Trigonal LaZrPd2Sb2 from first principles

The starting structure is a calculated one from the Alexandria database (agm004754523).

How was it computed?
The geometry is from r2SCAN (our DFT code, 500 eV cutoff) under symmetry constraints. Values from the hybrid HSE06 (our DFT code) follow a separate relaxation.

Computing times, on virtual CPUs of a shared AMD EPYC server
Method | k-points | One run
r2SCAN (our DFT code) | 9×9×5 | 46 s on 1 CPU
r2SCAN+SOC (our DFT code) | 9×9×5 | 55 s on 2 CPUs
HSE06 (our DFT code) | 7×7×4 | 32 s on 4 CPUs
One run is the wall time to compute the 6-atom cell from scratch, at fixed geometry with those k-points, plus any analysis of its bands, orbitals and charges, which differs between methods.

The plasma energy is the unscreened one, from the bands' slopes on the Fermi surface, which was sampled on a fine grid of its own, and not on the k-mesh. It is not the plasmon's energy, which is shifted by transitions between bands. Among metals that have been measured, Drude fits to optical data mostly come within 10% of such values for simple and noble metals. They are up to about 40% lower for transition metals and their compounds, and lower still for strongly correlated ones. The mean over directions is a root mean square. The resistivity is only the part that phonons cause in a perfect, ordered crystal, by the Boltzmann equation with harmonic phonons and no thermal expansion. In tests, half of 74 compounds measured 1.1 to 2 times r2SCAN's value, or 1.2 to 2.1 times PBEsol's, in part from their defects. A quarter measured more, carbides often several times as much, and a few about a third less than was computed. With a mean free path under about 3 nm a real metal's resistivity begins to saturate. That is left out, and may be why PBEsol puts titanium's and vanadium's about 25% high. Vanadium's is 60% high in r2SCAN, which makes its coupling too strong. The mean over directions is the inverse of the mean conductivity, and is near a polycrystal's value. HSE06 tends to make a metal's bands too wide and its moments too large, so a GGA is often nearer to measurement.

What does the calculation predict?
Property | r2SCAN | HSE06
Formation energy (eV/atom) | −1.022 | −1.156
Volume per atom (Å³) | 22.67 | 22.41
Resistivity from phonons at 300 K (mean over directions), in μΩ cm | 161 | n/a
Drude plasma energy (mean over directions), in eV | 2.77 | n/a

It has no band gap in r2SCAN. It has none in HSE06 either. PBEsol in our DFT code disagrees on the resistivity from phonons at 300 K (mean over directions), giving 97 μΩ cm. MS-B86bl in the program VASP has no result, as it failed a test of convergence.

What is known of its stability?
At 0 K, r2SCAN finds no imaginary vibration in a supercell of 108 atoms, though the machine-learned potential SevenNet-0 finds it unstable, with imaginary vibration in a supercell of 48 atoms (down to 27i cm⁻¹).

Where are the atoms?
data_LaZrPd2Sb2
_symmetry_space_group_name_H-M 'P-3m1'
_symmetry_Int_Tables_number 164
_cell_length_a 4.586
_cell_length_b 4.586
_cell_length_c 7.468
_cell_angle_alpha 90
_cell_angle_beta 90
_cell_angle_gamma 120
loop_
_atom_site_label
_atom_site_fract_x
_atom_site_fract_y
_atom_site_fract_z
Zr1 0 0 0.5
Pd1 0.3333 0.6667 0.3409
Sb1 0.6667 0.3333 0.2625
La1 0 0 0